Crystal record: Rh5TlAl4 (P4/mmm)

This crystal was derived from Ir5InAl4 (P4/mmm) by replacing Ir by Rh, then replacing In by Tl.

How was it computed?
Structure relaxed by r2SCAN in our DFT code. Relaxed separately: PBEsol (our DFT code) and the machine-learned potential PET-OMat-S.

Computing times, on virtual CPUs of a shared AMD EPYC server
Method | k-points | One run
r2SCAN (our DFT code) | 11×11×2 | 46 s on 1 CPU
r2SCAN (VASP) | 11×11×2 | not given
PBEsol (our DFT code) | 11×11×2 | 20 s on 1 CPU
r2SCAN+SOC (our DFT code) | 11×11×2 | 82 s on 1 CPU
HSE12s (our DFT code) | 10×10×2 | 51 s on 4 CPUs
HSE06 (our DFT code) | 10×10×2 | 57 s on 4 CPUs
PET-OMat-S | n/a | under 1 s on 1 CPU
One run is the wall time to compute the 10-atom cell from scratch, at fixed geometry with those k-points, plus any analysis of its bands, orbitals and charges, which differs between methods.

The density of states is a broadened average over interpolated bands, and can be 20% or more from the value at the Fermi level itself.

Where are the atoms?
The crystal is tetragonal (P4/mmm). Its primitive cell in POSCAR format:
Rh5TlAl4
1.0
2.9761 0 0
0 2.9761 0
0 0 15.9725
Al Tl Rh
4 1 5
Direct
0.5 0.5 0.0944
0.5 0.5 0.9056
0.5 0.5 0.2829
0.5 0.5 0.7171
0.5 0.5 0.5
0 0 0
0 0 0.1856
0 0 0.8144
0 0 0.3711
0 0 0.6289

What is known of its stability?
At 0 K, PBEsol finds no imaginary vibration at the zone centre.

What does the calculation predict?
Property | r2SCAN | PBEsol | PET-OMat-S
Formation energy (eV/atom) | −0.919 | −0.858 | −0.842
Volume per atom (Å³) | 14.15 | 14.01 | 14.50
Bulk modulus (GPa) | n/a | 187 | 166
Density of states at E_F (states/eV per atom) | 0.26 | 0.27 | n/a
Shear modulus (GPa) | n/a | 75 | 63
Debye temperature from elasticity (K) | n/a | 384 | 352
Highest phonon at Γ (cm⁻¹) | n/a | 402 | 387

It has no band gap in r2SCAN, and the states at the Fermi level are mainly Rh d. It has none in HSE12s or HSE06 either.